RbBr2Cl (P4/mmm)

RbBr2Cl was built from CsBr2Cl (P4/mmm; itself made from CsBr2F by substitution) by replacing Cs by Rb.

Method
VASP relaxed the cell in PBEsol, with PBE PAW potentials (Cl, Br, Rb_sv), a 450 eV cutoff, Gaussian smearing of 0.02 eV. That geometry also served for G0W0@PBE (ABINIT) and r2SCAN (GPAW). A copy was also relaxed with the machine-learned potential PET-MAD-S 1.6.

Computing times, on virtual CPUs of a shared server
Method | k-points | One run
PBEsol (VASP) | 6×6×4 | not given
r2SCAN (GPAW) | 6×6×4 | 2.9 min on 2 CPUs
HSE06@PBE (GPAW) | 4×4×2 | 1.9 min on 2 CPUs
G0W0@PBE (ABINIT) | 3×3×2 | not given
PET-MAD-S 1.6 | n/a | under 1 s on 1 CPU
One run is the wall time to compute the 4-atom cell from scratch, at fixed geometry with those k-points, plus any analysis of its bands, orbitals and charges, which differs between methods.

A machine-learned potential finds that this structure, once disturbed, distorts and gains at least 25 meV per atom. The G0W0@PBE k-mesh misses a band edge, which was reached by a step of 0.09 eV along the PBEsol bands. The formation energy's elemental references include the Br2 molecule. A review of the runs doubts the band gap from G0W0@PBE (ABINIT), as the step to a band edge, which was taken from another method's bands, may not hold here.

Structure
The crystal is tetragonal (P4/mmm). Its primitive cell in extended XYZ format, in Å:
4
Lattice="4.5559 0 0 0 4.5559 0 0 0 8.0321" pbc="T T T"
Cl 2.278 2.278 0
Br 2.278 2.278 2.824
Br 2.278 2.278 5.208
Rb 0 0 0

Rb has 4 Cl at 3.22 Å.

Properties
Band gap (eV): PBEsol gives 1.60, G0W0@PBE gives 3.84, r2SCAN gives 1.97
Formation energy (eV/atom): PBEsol gives −1.099, PET-MAD-S 1.6 gives −1.208
Volume per atom (Å³): PBEsol gives 41.68, PET-MAD-S 1.6 gives 43.21
Harmonic-mean electron mass (m_e): PBEsol gives 0.262

In PBEsol the gap is nearly direct; the valence edge is mainly Br p; the conduction edge is mainly Br p.

Stability
At 0 K, PET-MAD-S 1.6 finds it unstable, with imaginary vibration at the zone centre (down to 26i cm⁻¹).